Relaxed structures: LiMoC2

In LiMoC2, one Mo atom in 7 was replaced by Ti, W or Bi. All runs used one cell of 28 atoms, in which the atoms and the lattice relaxed.

Ti substituting for Mo in LiMoC2 (R-3m), 1 in 7, relaxed in r2SCAN (VASP) (doubtful: the cells may differ in a second way, such as a distortion that only some of them made, so their differences needn't come from the stated change):
{"group": "R-3", "cell": {"a": 8.221, "c": 15.326}, "sites": [["C", "6c", 0, 0, 0.2605], ["C", "18f", 0.046, 0.8117, 0.4064], ["C", "18f", 0.0477, 0.8068, 0.9276], ["Li", "3b", 0, 0, 0.5], ["Li", "18f", 0.0513, 0.8126, 0.1676], ["Mo", "18f", 0.0664, 0.8252, 0.6658], ["Ti", "3a", 0, 0, 0]]}

Ti substituting for Mo in LiMoC2 (R-3m), 1 in 7, relaxed in PBEsol (VASP):
{"group": "R-3", "cell": {"a": 8.142, "c": 15.063}, "sites": [["C", "6c", 0, 0, 0.2596], ["C", "18f", 0.0478, 0.237, 0.4072], ["C", "18f", 0.0483, 0.2403, 0.9269], ["Li", "3b", 0, 0, 0.5], ["Li", "18f", 0.0492, 0.2383, 0.1658], ["Mo", "18f", 0.0517, 0.2402, 0.6662], ["Ti", "3a", 0, 0, 0]]}

W substituting for Mo in LiMoC2 (R-3m), 1 in 7, relaxed in r2SCAN (VASP):
{"group": "R-3", "cell": {"a": 8.182, "c": 15.326}, "sites": [["C", "6c", 0, 0, 0.2609], ["C", "18f", 0.0474, 0.8095, 0.406], ["C", "18f", 0.0474, 0.8102, 0.9273], ["Li", "3b", 0, 0, 0.5], ["Li", "18f", 0.0475, 0.8095, 0.1676], ["Mo", "18f", 0.0462, 0.8094, 0.6664], ["W", "3a", 0, 0, 0]]}

W substituting for Mo in LiMoC2 (R-3m), 1 in 7, relaxed in PBEsol (VASP):
{"group": "R-3", "cell": {"a": 8.118, "c": 15.195}, "sites": [["C", "6c", 0, 0, 0.2597], ["C", "18f", 0.0474, 0.8096, 0.4069], ["C", "18f", 0.0474, 0.8098, 0.9263], ["Li", "3b", 0, 0, 0.5], ["Li", "18f", 0.047, 0.8082, 0.167], ["Mo", "18f", 0.0468, 0.8098, 0.6665], ["W", "3a", 0, 0, 0]]}

Bi substituting for Mo in LiMoC2 (R-3m), 1 in 7, relaxed in r2SCAN (VASP) (doubtful: the cells may differ in a second way, such as a distortion that only some of them made, so their differences needn't come from the stated change):
{"group": "R-3", "cell": {"a": 8.436, "c": 15.534}, "sites": [["Bi", "3a", 0, 0, 0], ["C", "6c", 0, 0, 0.2596], ["C", "18f", 0.0429, 0.8117, 0.4054], ["C", "18f", 0.0524, 0.7839, 0.9258], ["Li", "3b", 0, 0, 0.5], ["Li", "18f", 0.0692, 0.8178, 0.1692], ["Mo", "18f", 0.0675, 0.8343, 0.6667]]}

Bi substituting for Mo in LiMoC2 (R-3m), 1 in 7, relaxed in PBEsol (VASP):
{"group": "R-3", "cell": {"a": 8.307, "c": 15.337}, "sites": [["Bi", "3a", 0, 0, 0], ["C", "6c", 0, 0, 0.2576], ["C", "18f", 0.0472, 0.2362, 0.4055], ["C", "18f", 0.0543, 0.2697, 0.9251], ["Li", "3b", 0, 0, 0.5], ["Li", "18f", 0.0611, 0.2468, 0.1667], ["Mo", "18f", 0.0499, 0.2321, 0.6659]]}
